Relaxed structures: Co2GeSi

Biaxial strain was applied to Co2GeSi in the (001) plane. Positive strain is tensile. The atoms and the rest of the lattice relaxed, so that the only stress is the imposed one.

Co2GeSi (P21), +1% biaxial strain in the (001) plane, relaxed in PBEsol (VASP):
{"group": "P2_1", "cell": {"a": 4.448, "b": 4.521, "c": 4.519, "beta": 90.58}, "sites": [["Co", "2a", 0.1136, 0.6422, 0.8631], ["Co", "2a", 0.3969, 0.8605, 0.3548], ["Ge", "2a", 0.0942, 0.1576, 0.6601], ["Si", "2a", 0.411, 0.3398, 0.1562]]}

Co2GeSi (P21), +2% biaxial strain in the (001) plane, relaxed in PBEsol (VASP):
{"group": "P2_1", "cell": {"a": 4.413, "b": 4.566, "c": 4.564, "beta": 90.64}, "sites": [["Co", "2a", 0.1137, 0.6413, 0.8647], ["Co", "2a", 0.3964, 0.862, 0.3563], ["Ge", "2a", 0.0944, 0.1584, 0.6603], ["Si", "2a", 0.41, 0.3383, 0.1563]]}

Co2GeSi (P21), +3% biaxial strain in the (001) plane, relaxed in PBEsol (VASP):
{"group": "P2_1", "cell": {"a": 4.382, "b": 4.61, "c": 4.609, "beta": 90.7}, "sites": [["Co", "2a", 0.1141, 0.6402, 0.8667], ["Co", "2a", 0.3957, 0.8639, 0.3582], ["Ge", "2a", 0.0946, 0.1593, 0.6605], ["Si", "2a", 0.409, 0.3366, 0.1564]]}

Co2GeSi (P21), +3% biaxial strain in the (001) plane, other dimensions held, relaxed in PBEsol (VASP):
{"group": "P2_1", "cell": {"a": 4.486, "b": 4.61, "c": 4.609, "beta": 90.55}, "sites": [["Co", "2a", 0.1178, 0.6382, 0.8683], ["Co", "2a", 0.3939, 0.8647, 0.3592], ["Ge", "2a", 0.0941, 0.1599, 0.6611], ["Si", "2a", 0.4114, 0.3371, 0.157]]}
